Relaxed structures: Ni3CuAl4

In Ni3CuAl4, one Al atom in 16 (next to 8 Ni) was replaced by Zn, Ga or Ge. All runs used one cell of 32 atoms, in which the atoms and the lattice relaxed.

Ni3CuAl4 (Pmmm), relaxed in r2SCAN+SOC:
{"group": "Pmmm", "cell": {"a": 2.891, "b": 4.074, "c": 8.149}, "sites": [["Al", "1f", 0.5, 0.5, 0], ["Al", "1h", 0.5, 0.5, 0.5], ["Al", "2s", 0.5, 0, 0.2429], ["Cu", "1c", 0, 0, 0.5], ["Ni", "1a", 0, 0, 0], ["Ni", "2r", 0, 0.5, 0.251]]}

Ni3CuAl4 (Pmmm), relaxed in HSE06:
{"group": "Pmmm", "cell": {"a": 2.9, "b": 4.079, "c": 8.171}, "sites": [["Al", "1f", 0.5, 0.5, 0], ["Al", "1h", 0.5, 0.5, 0.5], ["Al", "2s", 0.5, 0, 0.2411], ["Cu", "1c", 0, 0, 0.5], ["Ni", "1a", 0, 0, 0], ["Ni", "2r", 0, 0.5, 0.252]]}

Zn substituting for Al (next to 8 Ni) in Ni3CuAl4 (Pmmm), 1 in 16, relaxed in r2SCAN:
{"group": "Fmmm", "cell": {"a": 8.129, "b": 11.604, "c": 16.269}, "sites": [["Al", "4b", 0, 0, 0.5], ["Al", "8c", 0, 0.25, 0.25], ["Al", "8h", 0, 0.2482, 0], ["Al", "8i", 0, 0, 0.2506], ["Al", "16j", 0.25, 0.25, 0.1218], ["Al", "16n", 0.2484, 0, 0.1206], ["Cu", "16k", 0.25, 0.1243, 0.25], ["Ni", "16m", 0, 0.125, 0.3752], ["Ni", "16m", 0, 0.1261, 0.127], ["Ni", "16o", 0.2466, 0.1267, 0.5], ["Zn", "4a", 0, 0, 0]]}

Zn substituting for Al (next to 8 Ni) in Ni3CuAl4 (Pmmm), 1 in 16, relaxed in PBEsol:
{"group": "Fmmm", "cell": {"a": 8.122, "b": 11.598, "c": 16.26}, "sites": [["Al", "4b", 0, 0, 0.5], ["Al", "8c", 0, 0.25, 0.25], ["Al", "8h", 0, 0.2476, 0], ["Al", "8i", 0, 0, 0.2508], ["Al", "16j", 0.25, 0.25, 0.1219], ["Al", "16n", 0.2481, 0, 0.1204], ["Cu", "16k", 0.25, 0.1241, 0.25], ["Ni", "16m", 0, 0.125, 0.3752], ["Ni", "16m", 0, 0.126, 0.1272], ["Ni", "16o", 0.2464, 0.1268, 0.5], ["Zn", "4a", 0, 0, 0]]}

Zn substituting for Al (next to 8 Ni) in Ni3CuAl4 (Pmmm), 1 in 16, relaxed in HSE06:
{"group": "Fmmm", "cell": {"a": 8.146, "b": 11.643, "c": 16.325}, "sites": [["Al", "4b", 0, 0, 0.5], ["Al", "8c", 0, 0.25, 0.25], ["Al", "8h", 0, 0.2469, 0], ["Al", "8i", 0, 0, 0.251], ["Al", "16j", 0.25, 0.25, 0.1209], ["Al", "16n", 0.2478, 0, 0.1194], ["Cu", "16k", 0.25, 0.1242, 0.25], ["Ni", "16m", 0, 0.1249, 0.375], ["Ni", "16m", 0, 0.1266, 0.1287], ["Ni", "16o", 0.2444, 0.1274, 0.5], ["Zn", "4a", 0, 0, 0]]}

Ga substituting for Al (next to 8 Ni) in Ni3CuAl4 (Pmmm), 1 in 16, relaxed in r2SCAN:
{"group": "Fmmm", "cell": {"a": 8.15, "b": 11.565, "c": 16.305}, "sites": [["Al", "4b", 0, 0, 0.5], ["Al", "8c", 0, 0.25, 0.25], ["Al", "8h", 0, 0.2489, 0.5], ["Al", "8i", 0, 0, 0.2498], ["Al", "16j", 0.25, 0.25, 0.1215], ["Al", "16n", 0.2494, 0, 0.3782], ["Cu", "16k", 0.25, 0.1252, 0.25], ["Ga", "4a", 0, 0, 0], ["Ni", "16m", 0, 0.125, 0.3744], ["Ni", "16m", 0, 0.1252, 0.1255], ["Ni", "16o", 0.2497, 0.1251, 0.5]]}

Ga substituting for Al (next to 8 Ni) in Ni3CuAl4 (Pmmm), 1 in 16, relaxed in PBEsol:
{"group": "Fmmm", "cell": {"a": 8.144, "b": 11.557, "c": 16.299}, "sites": [["Al", "4b", 0, 0, 0.5], ["Al", "8c", 0, 0.25, 0.25], ["Al", "8h", 0, 0.2489, 0.5], ["Al", "8i", 0, 0, 0.2498], ["Al", "16j", 0.25, 0.25, 0.1214], ["Al", "16n", 0.2494, 0, 0.3782], ["Cu", "16k", 0.25, 0.1252, 0.25], ["Ga", "4a", 0, 0, 0], ["Ni", "16m", 0, 0.125, 0.3743], ["Ni", "16m", 0, 0.1252, 0.1256], ["Ni", "16o", 0.2499, 0.125, 0.5]]}

Ga substituting for Al (next to 8 Ni) in Ni3CuAl4 (Pmmm), 1 in 16, relaxed in HSE06:
{"group": "Fmmm", "cell": {"a": 8.162, "b": 11.599, "c": 16.353}, "sites": [["Al", "4b", 0, 0, 0.5], ["Al", "8c", 0, 0.25, 0.25], ["Al", "8h", 0, 0.2495, 0.5], ["Al", "8i", 0, 0, 0.2501], ["Al", "16j", 0.25, 0.25, 0.1206], ["Al", "16n", 0.2498, 0, 0.3792], ["Cu", "16k", 0.25, 0.1251, 0.25], ["Ga", "4a", 0, 0, 0], ["Ni", "16m", 0, 0.1249, 0.3742], ["Ni", "16m", 0, 0.1254, 0.1266], ["Ni", "16o", 0.2486, 0.1254, 0.5]]}

Ge substituting for Al (next to 8 Ni) in Ni3CuAl4 (Pmmm), 1 in 16, relaxed in r2SCAN:
{"group": "Fmmm", "cell": {"a": 8.154, "b": 11.561, "c": 16.313}, "sites": [["Al", "4b", 0, 0, 0.5], ["Al", "8c", 0, 0.25, 0.25], ["Al", "8h", 0, 0.2454, 0.5], ["Al", "8i", 0, 0, 0.2488], ["Al", "16j", 0.25, 0.25, 0.1211], ["Al", "16n", 0.2472, 0, 0.377], ["Cu", "16k", 0.25, 0.1261, 0.25], ["Ge", "4a", 0, 0, 0], ["Ni", "16m", 0, 0.1243, 0.1235], ["Ni", "16m", 0, 0.1249, 0.3734], ["Ni", "16o", 0.2466, 0.1234, 0]]}

Ge substituting for Al (next to 8 Ni) in Ni3CuAl4 (Pmmm), 1 in 16, relaxed in PBEsol:
{"group": "Fmmm", "cell": {"a": 8.15, "b": 11.548, "c": 16.311}, "sites": [["Al", "4b", 0, 0, 0.5], ["Al", "8c", 0, 0.25, 0.25], ["Al", "8h", 0, 0.2453, 0.5], ["Al", "8i", 0, 0, 0.2487], ["Al", "16j", 0.25, 0.25, 0.1211], ["Al", "16n", 0.2472, 0, 0.377], ["Cu", "16k", 0.25, 0.1262, 0.25], ["Ge", "4a", 0, 0, 0], ["Ni", "16m", 0, 0.1243, 0.1235], ["Ni", "16m", 0, 0.1249, 0.3732], ["Ni", "16o", 0.2462, 0.1233, 0]]}

Ge substituting for Al (next to 8 Ni) in Ni3CuAl4 (Pmmm), 1 in 16, relaxed in r2SCAN+SOC:
{"group": "Fmmm", "cell": {"a": 8.154, "b": 11.562, "c": 16.313}, "sites": [["Al", "4b", 0, 0, 0.5], ["Al", "8c", 0, 0.25, 0.25], ["Al", "8h", 0, 0.2455, 0.5], ["Al", "8i", 0, 0, 0.2488], ["Al", "16j", 0.25, 0.25, 0.1211], ["Al", "16n", 0.2472, 0, 0.377], ["Cu", "16k", 0.25, 0.1261, 0.25], ["Ge", "4a", 0, 0, 0], ["Ni", "16m", 0, 0.1243, 0.1235], ["Ni", "16m", 0, 0.1249, 0.3734], ["Ni", "16o", 0.2466, 0.1234, 0]]}

Ge substituting for Al (next to 8 Ni) in Ni3CuAl4 (Pmmm), 1 in 16, relaxed in HSE06:
{"group": "Fmmm", "cell": {"a": 8.17, "b": 11.59, "c": 16.351}, "sites": [["Al", "4b", 0, 0, 0.5], ["Al", "8c", 0, 0.25, 0.25], ["Al", "8h", 0, 0.2456, 0.5], ["Al", "8i", 0, 0, 0.2489], ["Al", "16j", 0.25, 0.25, 0.1203], ["Al", "16n", 0.2472, 0, 0.3781], ["Cu", "16k", 0.25, 0.1259, 0.25], ["Ge", "4a", 0, 0, 0], ["Ni", "16m", 0, 0.124, 0.1241], ["Ni", "16m", 0, 0.125, 0.3729], ["Ni", "16o", 0.2467, 0.1235, 0]]}
